Computed properties of TiTaSnS6 (Cm)

This crystal was modelled from HfTaSnS6 (Cm; itself made from SnS2 by substitution) by replacing Hf by Ti.

How was it computed?
r2SCAN+rVV10: meta-GGA DFT (our DFT code), gave the structure
HSE06: hybrid DFT (our DFT code), at the r2SCAN+rVV10 geometry
rVV10: plane-wave DFT (our DFT code), relaxed for itself

Computing times, on virtual CPUs of a shared AMD EPYC server
Method | k-points | One run
r2SCAN+rVV10 (our DFT code) | 9×6×9 | 3 min on 1 CPU
r2SCAN+rVV10 (VASP) | 9×6×9 | not given
rVV10 (our DFT code) | 9×6×9 | 1.9 min on 1 CPU
HSE06 (our DFT code) | 9×6×9 | 82 s on 12 CPUs
One run is the wall time to compute the 9-atom cell from scratch, at fixed geometry with those k-points, plus any analysis of its bands, orbitals and charges, which differs between methods.

The formation energy's elemental references include the S8 molecule. HSE06 tends to make a metal's bands too wide and its moments too large, so a GGA is often nearer to measurement. The density of states is a broadened average over interpolated bands, and can be 20% or more from the value at the Fermi level itself.

What does the calculation predict?
Property | Method and value
Formation energy (eV/atom) | r2SCAN+rVV10 gives −1.125, rVV10 gives −1.010
Volume per atom (Å³) | r2SCAN+rVV10 gives 20.91, rVV10 gives 21.45
Density of states at E_F (states/eV per atom) | r2SCAN+rVV10 gives 0.28, HSE06 gives 0.21, rVV10 gives 0.29

It has no band gap in r2SCAN+rVV10, and the states at the Fermi level are mainly Ti d and Ta d. It has none in HSE06 either.

Where are the atoms?
The crystal is monoclinic, Cm (No. 8), with a = 18.576 Å, b = 3.484 Å, c = 5.816 Å, β = 90.3°. Its sites are S 2a (0.5494, 0, 0.756), 2a (0.4440, 0, 0.251), 2a (0.8885, 0, 0.750), 2a (0.7862, 0, 0.244), 2a (0.2306, 0, 0.753), 2a (0.1036, 0, 0.245); Sn 2a (0.6696, 0, 0.005); Ti 2a (0.3364, 0, 0.001); Ta 2a (0.9918, 0, 0.996).